Relaxed structures from a DFT study of interstitial F in PbTiO3 (P4mm)

They can include metastable forms and reference structures, such as a clean host or a free molecule. Learned potentials proposed many of the starting structures, and made any amorphous part.

A periodic cell (FO69Pb23Ti23, charge +3), relaxed in r2SCAN:
116
Lattice="-11.5269 3.8423 0 0 -11.5269 4.4826 -3.8423 7.6846 8.9651" pbc="T T T"
Pb -11.54 3.859 0.078
O -5.755 -0.028 1.646
O -11.529 1.832 1.633
O -7.716 1.884 1.65
O -3.821 -1.935 1.672
O -9.643 -0.021 1.658
O -1.869 -0.02 1.688
O -3.815 1.897 1.669
O -9.642 3.823 1.668
O -1.938 -3.849 1.813
Ti -5.757 -1.93 2.095
Ti -5.749 1.892 2.057
Ti -1.894 1.918 2.125
Ti -9.563 1.973 2.143
Ti -9.595 -2.001 2.154
Ti -1.94 -1.917 2.164
O -5.75 -1.951 3.841
O -5.768 1.91 3.802
O -5.816 -5.762 3.908
O -9.604 -5.747 3.873
O -9.562 -1.972 3.911
O -1.913 -1.875 3.925
O -9.592 1.946 3.896
O -1.89 1.899 3.892
O -9.628 5.741 3.914
O -1.921 -5.788 3.959
Pb -7.714 0.026 4.42
Pb -3.734 -0.022 4.467
Pb -3.917 3.794 4.483
Pb -3.808 -7.686 4.586
Pb -7.673 -7.638 4.584
Pb -7.701 -3.85 4.559
Pb -11.503 -3.815 4.629
Pb -3.811 -3.845 4.588
Pb -11.544 0.02 4.602
Pb -7.663 3.826 4.561
Pb -11.496 3.836 4.652
F -5.716 -0.042 5.882
O -9.564 0.011 6.019
O -13.516 7.647 6.031
O -5.778 -7.701 6.111
O -7.696 -5.803 6.148
O -7.631 -1.857 6.072
O -3.928 1.818 6.126
O -7.635 1.922 6.054
O -5.789 3.812 6.119
O -1.906 -7.685 6.189
O -3.843 -5.777 6.17
O -11.503 -5.742 6.163
O -5.774 -3.861 6.167
O -1.941 -3.837 6.173
O -11.482 -1.888 6.235
O -3.855 -1.882 6.163
O -11.497 1.889 6.234
O -13.429 3.852 6.218
O -7.681 5.735 6.201
O -11.543 5.806 6.217
O -9.548 -3.805 6.255
O -9.601 3.814 6.26
Ti -5.761 -5.802 6.6
Ti -1.905 -5.76 6.631
Ti -9.605 -5.74 6.642
Ti -5.759 -2.023 6.589
Ti -9.516 -1.85 6.572
Ti -1.913 -1.919 6.647
Ti -9.524 1.869 6.603
Ti -5.773 5.737 6.623
Ti -13.521 5.767 6.6
Ti -5.755 1.988 6.747
Ti -9.591 5.725 6.654
O -6.402 0.747 8.091
O -5.779 -1.999 8.342
O -9.321 -1.599 8.342
O -13.757 9.279 8.327
O -5.776 -5.783 8.357
O -13.462 -1.91 8.392
O -9.4 1.642 8.364
O -13.451 1.88 8.405
O -5.163 2.65 8.445
O -9.585 5.749 8.41
O -5.664 5.656 8.38
O -13.623 5.95 8.356
Pb -3.87 -3.852 9.029
Pb -3.992 0.02 9.037
Pb -11.533 7.634 9.025
Pb -11.562 -3.927 9.075
Pb -7.668 -3.856 9.068
Pb -11.587 -0.033 9.059
Pb -11.555 3.815 9.07
Pb -7.611 3.835 9.085
Pb -7.662 7.672 9.053
Pb -7.866 -0.022 9.302
Pb -3.719 3.886 9.289
O -3.885 -5.786 10.556
O -7.688 -1.825 10.58
O -7.681 1.846 10.638
O -11.526 1.9 10.619
O -13.444 3.827 10.63
O -9.597 3.808 10.614
O -11.542 5.751 10.613
O -9.552 -3.835 10.668
O -5.807 -3.848 10.69
O -11.557 -1.973 10.719
O -3.856 -1.936 10.65
O -13.471 -0.052 10.71
O -9.616 -0.019 10.658
O -5.754 -0.003 10.694
O -3.838 1.938 10.717
Ti -13.551 -1.997 11.035
Ti -5.727 -1.933 11.125
Ti -13.473 1.891 11.086
Ti -9.645 1.952 11.12
Ti -9.676 -1.992 11.152
Ti -5.741 1.919 11.171
O -9.596 -1.973 12.901
O -5.747 -1.939 12.881

A periodic cell (FO36Pb12Ti12, charge -1), relaxed in r2SCAN:
61
Lattice="7.6846 -3.8423 4.4826 3.8423 7.6846 -4.4826 -3.8423 7.6846 4.4826" pbc="T T T"
O 3.863 5.813 -2.775
Ti 5.769 5.847 -2.293
F 5.774 7.69 -1.159
O 1.919 2.018 -0.683
O 5.755 5.399 -0.551
O 1.922 5.738 -0.574
O 1.935 9.579 -0.533
Pb 0.079 3.794 0.124
Pb 3.879 3.82 0.104
Pb 7.642 3.84 0.087
Pb 0.007 7.682 0.126
Pb 3.866 11.547 0.077
Pb 0.047 11.588 0.088
Pb 7.804 7.639 0.178
Pb 3.749 7.658 0.198
O 1.919 0.012 1.141
O 1.917 11.577 1.648
O 5.791 0.015 1.679
O 0.033 1.841 1.744
O 7.685 1.916 1.701
O 1.91 3.795 1.688
O 9.604 3.837 1.719
O 0.02 5.744 1.674
O 3.835 5.732 1.735
O 7.699 5.74 1.737
O 5.748 7.669 1.7
O 0.009 9.638 1.65
O 3.834 9.616 1.693
O 3.83 1.85 1.773
O 5.754 3.815 1.77
O 1.878 7.678 1.777
Ti 9.614 1.941 2.143
Ti 5.763 9.603 2.11
Ti 1.915 9.666 2.118
Ti 1.927 1.826 2.225
Ti 5.764 1.902 2.195
Ti 1.92 5.715 2.16
Ti 9.637 5.731 2.186
Ti 5.772 5.758 2.17
O -1.917 5.721 3.829
O 5.782 -1.875 3.906
O 1.919 5.669 3.92
O 5.775 5.788 3.926
O 5.756 9.571 3.867
O 1.931 9.724 3.882
O 5.798 1.883 3.958
O 1.904 2.278 3.969
Pb -0.004 7.703 4.487
Pb 3.782 3.839 4.551
Pb 3.844 7.722 4.578
O 3.838 5.784 6.141
O 5.774 7.722 6.109
O 5.83 -0.043 6.236
O 3.85 1.914 6.164
O 5.797 3.848 6.186
O 1.912 3.873 6.226
O -0.015 5.845 6.226
Ti 5.758 5.795 6.541
Ti 5.782 1.922 6.573
Ti 1.917 5.791 6.629
Pb 3.84 3.851 8.951

A periodic cell (FO36Pb12Ti12, charge +3), relaxed in HSE06:
61
Lattice="7.6846 -3.8423 4.4826 3.8423 7.6846 -4.4826 -3.8423 7.6846 4.4826" pbc="T T T"
O 3.863 5.753 -2.899
Ti 5.787 5.807 -2.408
Ti 2.013 9.518 -2.311
F 4.864 8.402 -0.907
O 1.901 1.93 -0.666
O 5.806 5.76 -0.699
O 2.228 6.163 -0.663
O 2.161 9.254 -0.594
Pb 3.849 3.865 -0.039
Pb 0.102 0.048 0.056
Pb -0.043 3.739 0.115
Pb 7.666 3.873 0.083
Pb -0.06 7.616 0.121
Pb 3.907 11.473 0.131
Pb 0.016 11.592 0.142
Pb 7.611 7.626 0.174
Pb 3.597 7.631 0.513
O 2.049 0.01 1.507
O 3.83 1.918 1.529
O 1.931 3.815 1.544
O 5.697 3.856 1.544
O 9.651 3.869 1.547
O 3.805 5.767 1.538
O 0.049 1.975 1.584
O 3.83 9.517 1.647
O 5.771 0.014 1.72
O 5.644 7.622 1.678
O -0.024 9.538 1.682
O 1.912 11.493 1.659
O 7.693 1.993 1.789
O 0.001 5.733 1.758
O 7.66 5.724 1.839
O 1.905 7.634 1.806
Ti 5.724 1.974 2.113
Ti 9.657 2.04 2.094
Ti 2.037 1.946 2.172
Ti 1.892 5.603 2.186
Ti 5.76 5.65 2.151
Ti 5.784 9.566 2.209
Ti 1.861 9.654 2.172
O 5.519 2.186 3.82
O 2.575 2.526 3.821
O 5.74 -1.869 3.873
O 2.145 5.444 3.88
O 5.447 5.394 3.859
O -1.913 5.669 3.915
O 5.736 9.533 3.917
O 1.934 9.665 3.882
Pb 0.012 7.691 4.559
Pb 3.826 7.73 4.662
Pb 3.882 3.825 4.854
O 5.648 3.779 6.138
O 0.04 5.693 6.115
O 3.823 5.674 6.106
O 5.758 -0.06 6.229
O 3.829 1.85 6.243
O 1.967 3.785 6.223
O 5.75 7.705 6.207
Ti 1.881 5.793 6.639
Ti 5.777 5.818 6.598
Ti 5.779 1.802 6.686

A periodic cell (FO36Pb12Ti12, charge +2, net moment 1 μB), relaxed in HSE06:
61
Lattice="7.6846 -3.8423 4.4826 3.8423 7.6846 -4.4826 -3.8423 7.6846 4.4826" pbc="T T T"
Pb 3.837 7.613 -4.416
O 3.913 5.715 -2.798
Ti 5.812 5.732 -2.402
O 5.823 5.775 -0.677
O 1.969 5.855 -0.684
O 1.952 9.582 -0.723
O 1.944 1.918 -0.481
Pb 3.761 7.462 -0.148
Pb -0.007 7.707 0.042
Pb 3.935 3.851 0.056
Pb 7.706 3.858 0.11
Pb 7.746 7.639 0.064
Pb 0.006 11.49 0.087
O 4.25 9.579 1.088
O 1.974 -0.022 1.627
O 0.058 1.925 1.598
O 3.875 1.921 1.591
O 7.723 1.914 1.626
O 9.675 3.821 1.61
O 1.959 3.865 1.585
O 5.79 3.854 1.615
O 7.726 5.744 1.602
O 0.053 5.792 1.625
O 3.883 5.809 1.57
O 1.988 7.747 1.597
O 2.011 11.435 1.641
O 5.791 -0.027 1.667
O 5.882 7.704 1.716
O -0.065 9.583 1.726
Ti 1.949 1.918 1.763
Ti 5.791 1.929 2.071
Ti 9.631 1.901 2.055
Ti 1.98 5.775 2.054
Ti 5.798 5.802 2.088
Ti 9.645 5.759 2.053
Ti 1.741 9.586 2.185
Ti 6.022 9.578 2.215
O 3.846 9.568 2.334
F 2.03 1.945 3.622
O 5.811 1.963 3.798
O -1.822 5.659 3.833
O 1.975 5.732 3.779
O 5.767 5.734 3.809
O 5.768 -1.915 3.87
O 1.79 9.575 3.905
O 6.045 9.539 3.965
Pb -0.031 4.043 4.399
Pb 7.661 0.059 4.508
Pb 3.923 3.886 4.582
Pb 3.877 7.635 4.631
Pb 0.111 7.659 4.576
O 5.827 0.013 6.086
O 3.95 1.91 6.133
O 0.053 5.699 6.093
O 2.023 3.801 6.241
O 5.775 3.856 6.194
O 3.878 5.759 6.182
O 5.776 7.647 6.207
Ti 5.849 1.925 6.579
Ti 1.949 5.706 6.631
Ti 5.742 5.751 6.724

A periodic cell (FO36Pb12Ti12, charge +1), relaxed in HSE06:
61
Lattice="7.6846 -3.8423 4.4826 3.8423 7.6846 -4.4826 -3.8423 7.6846 4.4826" pbc="T T T"
O 3.91 5.719 -2.799
Ti 5.821 5.727 -2.407
O 5.849 5.745 -0.686
O 1.929 5.821 -0.678
O 1.951 9.588 -0.735
O 1.971 1.918 -0.483
Pb 3.84 7.548 -0.076
Pb -0.016 3.924 0.038
Pb 3.933 3.871 0.048
Pb -0.008 15.262 0.048
Pb 7.712 3.857 0.083
Pb 0.026 7.711 0.084
Pb 7.743 7.653 0.072
Pb 0.022 11.497 0.097
O 4.159 9.596 1.079
O 1.974 -0.02 1.616
O 0.053 1.926 1.59
O 3.873 1.919 1.593
O 7.723 1.904 1.619
O 5.792 3.849 1.619
O 9.667 3.821 1.614
O 1.96 3.862 1.578
O 0.037 5.789 1.638
O 3.887 5.79 1.585
O 7.724 5.755 1.612
O 1.992 7.73 1.598
O 2.012 11.454 1.637
O 5.789 -0.026 1.655
Ti 1.949 1.913 1.73
O 5.846 7.687 1.667
O -0.019 9.575 1.729
Ti 9.646 5.755 2.042
Ti 5.796 1.926 2.064
Ti 9.632 1.906 2.076
Ti 1.981 5.779 2.051
Ti 5.805 5.786 2.088
Ti -1.903 9.598 2.236
Ti 1.853 9.59 2.203
Ti 5.9 9.58 2.189
O 3.854 9.565 2.468
F 2.011 1.941 3.603
O 5.81 1.948 3.79
O -1.9 5.694 3.828
O 5.782 5.749 3.811
O 2.009 5.762 3.773
O 5.765 -1.917 3.865
O 6.046 9.539 3.941
O 1.77 9.583 3.923
Pb 0.002 3.961 4.431
Pb 3.919 3.88 4.602
Pb 0.115 7.636 4.558
Pb 3.898 7.633 4.609
O 5.81 0.016 6.08
O 3.9 1.909 6.104
O 0.056 5.71 6.09
O 2.009 3.819 6.208
O 5.771 3.856 6.186
O 3.894 5.754 6.196
O 5.794 7.641 6.209
Ti 5.805 1.924 6.585
Ti 1.959 5.721 6.627

A periodic cell (FO36Pb12Ti12, net moment 1 μB), relaxed in HSE06:
61
Lattice="7.6846 -3.8423 4.4826 3.8423 7.6846 -4.4826 -3.8423 7.6846 4.4826" pbc="T T T"
O 3.866 5.776 -2.897
Ti 5.759 5.807 -2.362
F 4.217 8.157 -1.438
O 1.965 1.968 -0.686
O 1.944 9.604 -0.657
O 5.752 5.824 -0.647
O 2.061 5.886 -0.65
Pb 0.001 3.85 0.042
Pb 0.024 0.035 0.066
Pb 7.681 3.86 0.115
Pb 0.019 7.675 0.146
Pb 7.689 7.673 0.113
Pb 0.024 11.545 0.102
Pb 3.823 11.523 0.139
Pb 3.793 3.8 0.153
Pb 3.768 7.577 0.542
O -0.009 2.062 1.444
O 2.047 -0.002 1.487
O 9.604 3.867 1.576
O 5.759 0.019 1.651
O 3.824 1.935 1.671
O 7.701 1.932 1.686
O 1.911 3.815 1.695
O 5.776 3.853 1.699
O 0.008 5.73 1.676
O 7.695 5.763 1.683
O 5.749 7.663 1.704
O 0.027 9.61 1.662
O 3.826 9.577 1.696
O 1.923 11.536 1.698
O 3.835 5.705 1.813
O 1.881 7.66 1.785
Ti 5.733 1.927 2.129
Ti 9.656 1.975 2.107
Ti 9.646 5.763 2.11
Ti 1.847 1.843 2.204
Ti 1.867 5.658 2.218
Ti 5.826 5.72 2.195
Ti 5.796 9.637 2.151
Ti 1.886 9.663 2.18
O 5.731 -1.868 3.821
O 5.717 1.929 3.849
O -1.885 5.712 3.844
O 2.094 2.066 3.897
O 1.864 5.648 3.932
O 5.852 5.739 3.91
O 5.773 9.614 3.865
O 1.898 9.683 3.897
Pb 3.828 3.806 4.577
Pb 0.006 7.706 4.551
Pb 3.867 7.725 4.655
O 5.743 0.005 6.125
O 0 5.745 6.147
O 5.787 7.718 6.137
O 3.84 1.917 6.189
O 1.918 3.833 6.199
O 5.793 3.832 6.173
O 3.846 5.785 6.159
Ti 5.771 1.902 6.611
Ti 1.901 5.779 6.587
Ti 5.762 5.768 6.568

A periodic cell (FO36Pb12Ti12, charge -1), relaxed in HSE06:
61
Lattice="7.6846 -3.8423 4.4826 3.8423 7.6846 -4.4826 -3.8423 7.6846 4.4826" pbc="T T T"
Pb 3.854 7.685 -4.449
O 3.865 5.815 -2.777
Ti 5.767 5.84 -2.289
F 5.68 7.697 -1.174
O 1.916 2.025 -0.708
O 5.797 5.401 -0.593
O 1.921 5.732 -0.607
O 1.93 9.593 -0.582
Pb 0.059 3.794 0.138
Pb 3.853 3.823 0.141
Pb 7.625 3.849 0.119
Pb 3.846 11.544 0.111
Pb 0.037 11.581 0.119
Pb 7.759 7.638 0.194
Pb -0.005 7.688 0.173
Pb 3.721 7.667 0.237
O 1.945 0.005 1.139
O 1.905 11.569 1.64
O 5.766 0.015 1.675
O 0.03 1.851 1.729
O 7.677 1.905 1.711
O 1.897 3.806 1.663
O 9.601 3.836 1.73
O 0.009 5.736 1.669
O 3.825 5.733 1.733
O 7.684 5.745 1.724
O 5.741 7.67 1.704
O 0.005 9.642 1.653
O 3.821 9.622 1.697
O 3.821 1.87 1.754
O 5.75 3.818 1.76
O 1.861 7.685 1.788
Ti 5.753 9.601 2.129
Ti 1.904 9.67 2.137
Ti 1.925 1.831 2.219
Ti 5.757 1.907 2.196
Ti 9.606 1.945 2.151
Ti 1.908 5.707 2.16
Ti 9.627 5.727 2.178
Ti 5.765 5.76 2.177
O -1.928 5.702 3.792
O 5.754 9.574 3.843
O 5.758 -1.881 3.872
O 5.776 1.888 3.918
O 1.935 2.29 3.916
O 1.906 5.654 3.882
O 5.777 5.787 3.893
O 1.919 9.732 3.86
Pb 0.01 7.698 4.509
Pb 3.768 3.831 4.581
Pb 3.843 7.72 4.627
O 5.771 7.728 6.104
O 5.804 -0.047 6.198
O 3.834 1.912 6.158
O 5.795 3.849 6.188
O 1.912 3.87 6.216
O -0.021 5.825 6.206
O 3.829 5.797 6.15
Ti 5.769 1.908 6.574
Ti 1.904 5.786 6.634
Ti 5.75 5.791 6.553

A periodic cell (FO36Pb12Ti12, net moment 1 μB), relaxed in HSE06:
61
Lattice="7.6846 -3.8423 4.4826 3.8423 7.6846 -4.4826 -3.8423 7.6846 4.4826" pbc="T T T"
Pb 3.835 7.619 -4.377
O 3.822 5.729 -2.782
Ti 5.756 5.757 -2.355
F 5.761 8.759 -0.753
O 1.887 5.79 -0.617
O 5.766 5.792 -0.629
O 1.917 9.541 -0.599
O 1.921 1.884 -0.511
Pb 7.688 3.806 0.146
Pb 3.917 3.853 0.068
Pb 3.785 7.584 0.143
Pb 7.723 7.566 0.146
Pb 3.792 11.529 0.141
Pb -0.025 7.666 0.178
Pb -0.023 11.471 0.185
O 1.909 3.862 1.348
O 1.918 -0.082 1.511
O 0.011 1.868 1.649
O 3.831 1.882 1.617
O 5.758 -0.039 1.705
O 7.67 1.884 1.687
O 5.757 3.81 1.672
O 9.599 3.81 1.68
O -0.018 5.7 1.707
O 3.834 5.699 1.714
O 7.686 5.706 1.717
O 1.888 7.637 1.72
O -0.005 9.565 1.748
O 3.852 9.553 1.669
O 5.758 7.629 1.753
O 1.884 11.488 1.75
Ti 1.913 1.929 1.945
Ti 5.747 1.891 2.129
Ti 1.908 5.756 2.148
Ti 9.593 1.898 2.151
Ti 5.764 5.738 2.179
Ti 9.611 5.715 2.162
Ti 5.759 9.545 2.192
Ti -1.919 9.568 2.24
Ti 1.938 9.581 2.167
O 1.942 3.178 3.284
O 5.738 -1.977 3.874
O 5.75 1.903 3.853
O -1.965 5.669 3.888
O 5.785 5.715 3.901
O 1.932 5.782 3.868
O 1.972 9.561 3.884
O 5.746 9.551 3.909
Pb 7.607 0.021 4.55
Pb 3.895 3.856 4.649
Pb 0.016 7.622 4.588
Pb 3.833 7.638 4.656
O 5.775 -0.056 6.197
O 3.824 1.869 6.162
O 1.918 3.789 6.178
O -0.002 5.728 6.179
O 3.854 5.732 6.242
O 5.757 7.639 6.234
O 5.785 3.808 6.287
Ti 1.913 5.702 6.639
Ti 5.741 1.866 6.657

A periodic cell (FO36Pb12Ti12, charge +3), relaxed in DD-RSH-CAM:
61
Lattice="7.6846 -3.8423 4.4826 3.8423 7.6846 -4.4826 -3.8423 7.6846 4.4826" pbc="T T T"
O 3.863 5.755 -2.904
Ti 5.787 5.803 -2.404
Ti 2.007 9.511 -2.304
F 4.863 8.466 -0.866
O 1.896 1.917 -0.687
O 5.771 5.771 -0.706
O 2.261 6.18 -0.673
O 2.162 9.251 -0.6
Pb 3.856 3.853 -0.018
Pb 0.105 0.063 0.069
Pb -0.039 3.72 0.143
Pb 7.671 3.863 0.106
Pb -0.062 7.612 0.134
Pb 7.627 7.604 0.208
Pb 3.897 11.496 0.158
Pb 0.017 11.607 0.152
Pb 3.614 7.629 0.501
O 2.035 0.009 1.548
O 3.829 1.911 1.545
O 5.693 3.848 1.544
O 3.801 5.778 1.535
O 0.043 1.965 1.604
O 1.928 3.808 1.567
O 9.652 3.865 1.553
O 3.828 9.507 1.632
O 5.784 0.016 1.715
O 5.644 7.613 1.675
O -0.028 9.533 1.681
O 1.909 11.49 1.653
O 7.703 1.993 1.774
O -0.004 5.735 1.768
O 7.647 5.712 1.831
O 1.921 7.632 1.771
Ti 5.732 1.968 2.119
Ti 9.67 2.046 2.101
Ti 5.743 5.639 2.148
Ti 2.052 1.963 2.202
Ti 1.888 5.608 2.18
Ti 1.859 9.65 2.155
Ti 5.779 9.558 2.195
O 5.762 -1.873 3.847
O 5.54 2.172 3.811
O 2.612 2.553 3.823
O 5.423 5.363 3.84
O 2.131 5.457 3.863
O -1.925 5.68 3.901
O 5.737 9.54 3.891
O 1.92 9.666 3.853
Pb -0.005 7.703 4.584
Pb 3.828 7.739 4.663
Pb 3.88 3.827 4.864
O 5.634 3.77 6.112
O 0.039 5.699 6.132
O 3.825 5.668 6.083
O 5.755 -0.068 6.242
O 3.825 1.855 6.229
O 1.978 3.782 6.197
O 5.748 7.704 6.207
Ti 1.885 5.796 6.625
Ti 5.777 5.818 6.586
Ti 5.774 1.796 6.682

A periodic cell (FO36Pb12Ti12, charge +2, net moment 1 μB), relaxed in DD-RSH-CAM:
61
Lattice="7.6846 -3.8423 4.4826 3.8423 7.6846 -4.4826 -3.8423 7.6846 4.4826" pbc="T T T"
Pb 3.831 7.608 -4.405
O 3.91 5.719 -2.805
Ti 5.812 5.735 -2.407
O 5.821 5.781 -0.696
O 1.978 5.868 -0.7
O 1.958 9.577 -0.746
O 1.945 1.918 -0.48
Pb 3.753 7.457 -0.145
Pb -0.031 3.905 0.035
Pb 3.945 3.852 0.07
Pb 7.702 3.862 0.126
Pb 7.74 7.639 0.085
Pb -0.01 7.71 0.059
Pb 0 11.49 0.105
O 4.27 9.58 1.096
O 1.974 -0.023 1.612
O 0.057 1.926 1.58
O 3.877 1.921 1.576
O 7.722 1.912 1.631
O 9.672 3.82 1.603
O 1.958 3.866 1.57
O 5.79 3.855 1.614
O 7.725 5.745 1.597
O 0.05 5.788 1.622
O 3.883 5.811 1.571
O 1.981 7.748 1.599
O 2.003 11.434 1.644
O 5.791 -0.029 1.668
Ti 1.95 1.919 1.745
O 5.892 7.704 1.732
O -0.067 9.583 1.74
Ti 1.979 5.772 2.048
Ti 9.648 5.757 2.043
Ti 5.791 1.931 2.07
Ti 9.631 1.904 2.053
Ti 5.798 5.803 2.091
Ti 1.738 9.587 2.187
Ti 6.028 9.576 2.224
O 3.848 9.568 2.32
F 2.019 1.946 3.584
O 5.807 1.966 3.783
O -1.811 5.647 3.82
O 1.972 5.724 3.761
O 5.766 5.728 3.799
O 5.759 -1.91 3.863
O 1.794 9.573 3.895
O 6.041 9.534 3.963
Pb -0.035 4.051 4.403
Pb 3.923 3.887 4.609
Pb 0.12 7.659 4.589
Pb 3.877 7.632 4.654
O 5.826 0.013 6.083
O 3.952 1.913 6.15
O 0.054 5.696 6.096
O 5.776 3.858 6.201
O 3.881 5.759 6.193
O 5.776 7.646 6.213
O 2.034 3.802 6.258
Ti 5.848 1.922 6.578
Ti 1.947 5.704 6.637
Ti 5.745 5.751 6.734

A periodic cell (FO36Pb12Ti12, charge +1), relaxed in DD-RSH-CAM:
61
Lattice="7.6846 -3.8423 4.4826 3.8423 7.6846 -4.4826 -3.8423 7.6846 4.4826" pbc="T T T"
O 3.908 5.721 -2.807
Ti 5.821 5.73 -2.409
O 1.961 9.586 -0.755
O 1.935 5.831 -0.691
O 5.845 5.75 -0.701
O 1.972 1.919 -0.487
Pb 3.838 7.549 -0.058
Pb -0.02 3.929 0.05
Pb 3.94 3.871 0.062
Pb 7.71 3.858 0.099
Pb 0.026 7.713 0.105
Pb 7.741 7.651 0.093
Pb 0.017 11.5 0.115
Pb -0.013 15.255 0.059
O 4.18 9.596 1.078
O 1.974 -0.023 1.601
O 0.05 1.927 1.572
O 3.874 1.918 1.577
O 7.724 1.904 1.625
O 5.793 3.849 1.617
O 9.665 3.821 1.609
O 1.96 3.863 1.564
O 0.036 5.787 1.634
O 3.887 5.791 1.587
O 7.723 5.754 1.609
O 1.989 7.732 1.603
O 2.01 11.453 1.641
O 5.79 -0.029 1.654
Ti 1.946 1.912 1.709
O 5.851 7.685 1.678
O -0.02 9.576 1.741
Ti 1.981 5.776 2.048
Ti 9.65 5.754 2.034
Ti 5.796 1.925 2.059
Ti 9.632 1.909 2.076
Ti 5.804 5.785 2.088
Ti -1.901 9.598 2.244
Ti 1.853 9.591 2.212
Ti 5.9 9.579 2.195
O 3.853 9.566 2.45
F 2.003 1.939 3.554
O 5.804 1.948 3.772
O -1.894 5.682 3.816
O 5.783 5.745 3.798
O 2.006 5.756 3.756
O 5.757 -1.914 3.858
O 6.045 9.537 3.933
O 1.775 9.582 3.918
Pb 0.001 3.961 4.449
Pb 3.92 3.883 4.629
Pb 0.122 7.636 4.571
Pb 3.897 7.631 4.63
O 5.806 0.017 6.077
O 3.899 1.911 6.114
O 0.056 5.71 6.095
O 2.012 3.823 6.218
O 5.772 3.857 6.194
O 3.895 5.756 6.205
O 5.793 7.641 6.215
Ti 5.805 1.921 6.586
Ti 1.955 5.721 6.632

A periodic cell (FO36Pb12Ti12, net moment 1 μB), relaxed in DD-RSH-CAM:
61
Lattice="7.6846 -3.8423 4.4826 3.8423 7.6846 -4.4826 -3.8423 7.6846 4.4826" pbc="T T T"
Pb 3.863 7.714 -4.388
O 3.866 5.776 -2.888
Ti 5.761 5.809 -2.36
F 4.231 8.163 -1.418
O 1.957 1.963 -0.697
O 5.759 5.816 -0.658
O 2.045 5.873 -0.661
O 1.936 9.608 -0.668
Pb -0.004 3.836 0.066
Pb 7.686 3.853 0.132
Pb 7.684 7.673 0.12
Pb 0.022 11.549 0.119
Pb 3.826 11.523 0.139
Pb 3.796 3.794 0.159
Pb 0.014 7.679 0.157
Pb 3.769 7.58 0.546
O 2.047 -0.001 1.496
O -0.011 2.058 1.458
O 9.606 3.868 1.587
O 5.759 0.018 1.656
O 3.825 1.934 1.666
O 7.699 1.935 1.682
O 1.913 3.815 1.692
O 5.776 3.851 1.698
O 0.008 5.732 1.68
O 7.695 5.764 1.679
O 5.746 7.663 1.705
O 0.024 9.612 1.662
O 3.827 9.575 1.696
O 1.927 11.539 1.694
O 3.835 5.705 1.807
O 1.88 7.662 1.781
Ti 5.735 1.926 2.129
Ti 9.656 1.975 2.111
Ti 9.644 5.766 2.114
Ti 5.797 9.641 2.141
Ti 1.846 1.842 2.208
Ti 1.863 5.658 2.215
Ti 5.827 5.716 2.193
Ti 1.883 9.666 2.175
O 5.739 -1.872 3.808
O 5.719 1.926 3.836
O -1.89 5.719 3.829
O 5.775 9.616 3.844
O 2.101 2.069 3.885
O 1.867 5.654 3.916
O 5.852 5.742 3.895
O 1.9 9.679 3.879
Pb 3.825 3.804 4.582
Pb 0 7.708 4.572
Pb 3.867 7.726 4.682
O 5.74 0.01 6.12
O 0.004 5.743 6.142
O 5.787 7.718 6.135
O 3.842 1.918 6.184
O 1.919 3.836 6.19
O 5.79 3.837 6.17
O 3.849 5.785 6.158
Ti 5.77 1.908 6.609
Ti 1.907 5.778 6.585
Ti 5.762 5.77 6.569

A periodic cell (FO36Pb12Ti12, charge -1), relaxed in DD-RSH-CAM:
61
Lattice="7.6846 -3.8423 4.4826 3.8423 7.6846 -4.4826 -3.8423 7.6846 4.4826" pbc="T T T"
Pb 3.863 7.686 -4.428
O 3.866 5.815 -2.771
Ti 5.768 5.838 -2.283
F 5.684 7.699 -1.177
O 1.915 2.017 -0.725
O 5.797 5.404 -0.601
O 1.921 5.73 -0.622
O 1.93 9.595 -0.598
Pb 7.622 3.851 0.133
Pb 3.845 11.546 0.124
Pb 0.039 11.584 0.136
Pb 0.062 3.791 0.154
Pb 3.851 3.821 0.154
Pb 7.756 7.638 0.205
Pb -0.003 7.687 0.186
Pb 3.73 7.668 0.245
O 1.944 0.005 1.152
O 1.905 11.57 1.642
O 5.767 0.016 1.681
O 0.031 1.852 1.737
O 7.676 1.905 1.711
O 1.898 3.806 1.665
O 9.602 3.836 1.732
O 0.01 5.735 1.669
O 3.824 5.733 1.73
O 7.681 5.745 1.723
O 5.742 7.67 1.703
O 0.007 9.642 1.652
O 3.822 9.623 1.694
O 3.82 1.87 1.76
O 5.75 3.817 1.753
O 1.866 7.684 1.777
Ti 5.753 9.601 2.128
Ti 1.906 9.668 2.133
Ti 1.925 1.831 2.228
Ti 5.757 1.907 2.195
Ti 9.605 1.946 2.15
Ti 1.908 5.708 2.157
Ti 9.624 5.727 2.175
Ti 5.763 5.76 2.176
O -1.929 5.708 3.775
O 5.755 9.574 3.829
O 1.917 9.733 3.843
O 5.758 -1.883 3.857
O 5.776 1.888 3.904
O 1.935 2.288 3.909
O 1.904 5.652 3.866
O 5.776 5.786 3.879
Pb 0 7.697 4.532
Pb 3.762 3.83 4.593
Pb 3.843 7.721 4.645
O 3.829 5.798 6.149
O 5.77 7.728 6.106
O 5.8 -0.048 6.193
O 3.833 1.913 6.155
O 5.797 3.848 6.181
O 1.912 3.87 6.207
O -0.021 5.825 6.21
Ti 5.751 5.789 6.549
Ti 5.768 1.908 6.569
Ti 1.906 5.786 6.633
